Relaxed structures: WSiC2

In WSiC2, one W atom in 7 was replaced by V or Cr. All runs used one cell of 28 atoms, in which the atoms and the lattice relaxed.

WSiC2 (R3m), relaxed in PBE (VASP):
{"group": "R3m", "cell": {"a": 3.109, "c": 16.879}, "sites": [["C", "3a", 0, 0, 0.0073], ["C", "3a", 0, 0, 0.4897], ["Si", "3a", 0, 0, 0.3731], ["W", "3a", 0, 0, 0.8799]]}

WSiC2 (R3m), relaxed in r2SCAN+rVV10 (VASP):
{"group": "R3m", "cell": {"a": 3.092, "c": 16.759}, "sites": [["C", "3a", 0, 0, 0.0076], ["C", "3a", 0, 0, 0.4896], ["Si", "3a", 0, 0, 0.3731], ["W", "3a", 0, 0, 0.8798]]}

V substituting for W in WSiC2 (R3m), 1 in 7, relaxed in PBE (VASP):
{"group": "R3", "cell": {"a": 8.235, "c": 16.722}, "sites": [["C", "3a", 0, 0, 0.2905], ["C", "3a", 0, 0, 0.7724], ["C", "9b", 0.0434, 0.8116, 0.4426], ["C", "9b", 0.0481, 0.81, 0.96], ["C", "9b", 0.1415, 0.4279, 0.2925], ["C", "9b", 0.1501, 0.4316, 0.7782], ["Si", "3a", 0, 0, 0.6576], ["Si", "9b", 0.0472, 0.8111, 0.3245], ["Si", "9b", 0.1441, 0.4292, 0.6603], ["V", "3a", 0, 0, 0.1639], ["W", "9b", 0.044, 0.8108, 0.8325], ["W", "9b", 0.1346, 0.4234, 0.1646]]}

Cr substituting for W in WSiC2 (R3m), 1 in 7, spin-polarized, relaxed in PBE (VASP):
{"group": "R3", "cell": {"a": 8.231, "c": 16.706}, "sites": [["C", "3a", 0, 0, 0.0598], ["C", "3a", 0, 0, 0.5766], ["C", "9b", 0.0479, 0.8149, 0.7286], ["C", "9b", 0.0481, 0.8099, 0.2453], ["C", "9b", 0.1415, 0.4281, 0.5783], ["C", "9b", 0.1484, 0.4307, 0.0631], ["Cr", "3a", 0, 0, 0.4508], ["Si", "3a", 0, 0, 0.9441], ["Si", "9b", 0.0475, 0.8116, 0.6098], ["Si", "9b", 0.1441, 0.4294, 0.9464], ["W", "9b", 0.0463, 0.8091, 0.1179], ["W", "9b", 0.137, 0.421, 0.4502]]}
